TaMo3S2Te6 (P-6m2)

This crystal was derived from WMo3S2Te6 (P-6m2; itself made from MoTe2 by substitution) by replacing W by Ta.

How was it computed?
rev-vdW-DF2: plane-wave DFT (VASP), gave the structure

Computing times, on virtual CPUs of a shared server
Method | k-points | One run
rev-vdW-DF2 (VASP) | 11×11×1 | 1.7 min on 12 CPUs
r2SCAN+rVV10 (VASP) | 11×11×1 | 41 min on 2 CPUs
One run is the wall time to compute the 12-atom cell from scratch, at fixed geometry with those k-points, plus any analysis of its bands, orbitals and charges, which differs between methods.

The density of states is a broadened average over interpolated bands, and can be 20% or more from the value at the Fermi level itself. The formation energy's elemental references include the S8 molecule.

Where are the atoms?
data_TaMo3S2Te6
_symmetry_space_group_name_H-M 'P-6m2'
_symmetry_Int_Tables_number 187
_cell_length_a 3.461
_cell_length_b 3.461
_cell_length_c 27.35
_cell_angle_alpha 90
_cell_angle_beta 90
_cell_angle_gamma 120
loop_
_atom_site_label
_atom_site_fract_x
_atom_site_fract_y
_atom_site_fract_z
S1 0.3333 0.6667 0.1863
Mo1 0.6667 0.3333 0.239
Mo2 0.3333 0.6667 0.5
Te1 0.6667 0.3333 0.0709
Te2 0.3333 0.6667 0.3073
Te3 0.6667 0.3333 0.4326
Ta1 0.3333 0.6667 0

What does the calculation predict?
Method | Formation energy (eV/atom) | Volume per atom (Å³) | Density of states within 0.4 eV of E_F (states/eV per atom)
rev-vdW-DF2 | −0.393 | 23.64 | 0.42

It has no band gap in rev-vdW-DF2, and the states at the Fermi level are mainly Ta d and Te p.